Relaxed structures: CdGa2S4

A uniaxial stress strained CdGa2S4 along [001]. Positive strain is tensile. The atoms and the rest of the lattice relaxed, so that the only stress is the imposed one.

CdGa2S4 (Fd-3m), relaxed in PBEsol (GPAW):
{"group": "Fd-3m", "origin": 2, "cell": {"a": 10.378}, "sites": [["Cd", "8a", 0.125, 0.125, 0.125], ["Ga", "16d", 0, 0, 0.5], ["S", "32e", 0.013, 0.013, 0.737]]}

CdGa2S4 (Fd-3m), -2.4% uniaxial strain along [001], relaxed in r2SCAN (VASP):
{"group": "I4_1/amd", "origin": 2, "cell": {"a": 7.448, "c": 10.171}, "sites": [["Cd", "4a", 0, 0.25, 0.875], ["Ga", "8d", 0, 0, 0.5], ["S", "16h", 0, 0.029, 0.2612]]}

CdGa2S4 (Fd-3m), -2.4% uniaxial strain along [001], relaxed in PBEsol (GPAW):
{"group": "I4_1/amd", "origin": 2, "cell": {"a": 7.416, "c": 10.129}, "sites": [["Cd", "4a", 0, 0.25, 0.875], ["Ga", "8d", 0, 0, 0.5], ["S", "16h", 0, 0.0284, 0.2602]]}

CdGa2S4 (Fd-3m), -1.2% uniaxial strain along [001], relaxed in r2SCAN (VASP):
{"group": "I4_1/amd", "origin": 2, "cell": {"a": 7.408, "c": 10.296}, "sites": [["Cd", "4a", 0, 0.25, 0.875], ["Ga", "8d", 0, 0, 0.5], ["S", "16h", 0, 0.028, 0.2624]]}

CdGa2S4 (Fd-3m), -1.2% uniaxial strain along [001], relaxed in PBEsol (GPAW):
{"group": "I4_1/amd", "origin": 2, "cell": {"a": 7.377, "c": 10.254}, "sites": [["Cd", "4a", 0, 0.25, 0.875], ["Ga", "8d", 0, 0, 0.5], ["S", "16h", 0, 0.0272, 0.2616]]}

CdGa2S4 (Fd-3m), +1.2% uniaxial strain along [001], relaxed in r2SCAN (VASP):
{"group": "I4_1/amd", "origin": 2, "cell": {"a": 7.33, "c": 10.546}, "sites": [["Cd", "4a", 0, 0.25, 0.875], ["Ga", "8d", 0, 0, 0.5], ["S", "16h", 0, 0.026, 0.2645]]}

CdGa2S4 (Fd-3m), +1.2% uniaxial strain along [001], relaxed in PBEsol (GPAW):
{"group": "I4_1/amd", "origin": 2, "cell": {"a": 7.301, "c": 10.503}, "sites": [["Cd", "4a", 0, 0.25, 0.875], ["Ga", "8d", 0, 0, 0.5], ["S", "16h", 0, 0.0247, 0.2642]]}

CdGa2S4 (Fd-3m), +2.4% uniaxial strain along [001], relaxed in r2SCAN (VASP):
{"group": "I4_1/amd", "origin": 2, "cell": {"a": 7.293, "c": 10.671}, "sites": [["Cd", "4a", 0, 0.25, 0.875], ["Ga", "8d", 0, 0, 0.5], ["S", "16h", 0, 0.025, 0.2654]]}

CdGa2S4 (Fd-3m), +2.4% uniaxial strain along [001], relaxed in PBEsol (GPAW):
{"group": "I4_1/amd", "origin": 2, "cell": {"a": 7.264, "c": 10.628}, "sites": [["Cd", "4a", 0, 0.25, 0.875], ["Ga", "8d", 0, 0, 0.5], ["S", "16h", 0, 0.0235, 0.2653]]}

CdGa2S4 (Fd-3m), +2.4% uniaxial strain along [001], other dimensions held, relaxed in r2SCAN (VASP):
{"group": "I4_1/amd", "origin": 2, "cell": {"a": 7.369, "c": 10.671}, "sites": [["Cd", "4a", 0, 0.25, 0.875], ["Ga", "8d", 0, 0, 0.5], ["S", "16h", 0, 0.0262, 0.2649]]}

CdGa2S4 (Fd-3m), +2.4% uniaxial strain along [001], other dimensions held, relaxed in PBEsol (GPAW):
{"group": "I4_1/amd", "origin": 2, "cell": {"a": 7.339, "c": 10.628}, "sites": [["Cd", "4a", 0, 0.25, 0.875], ["Ga", "8d", 0, 0, 0.5], ["S", "16h", 0, 0.0248, 0.2647]]}
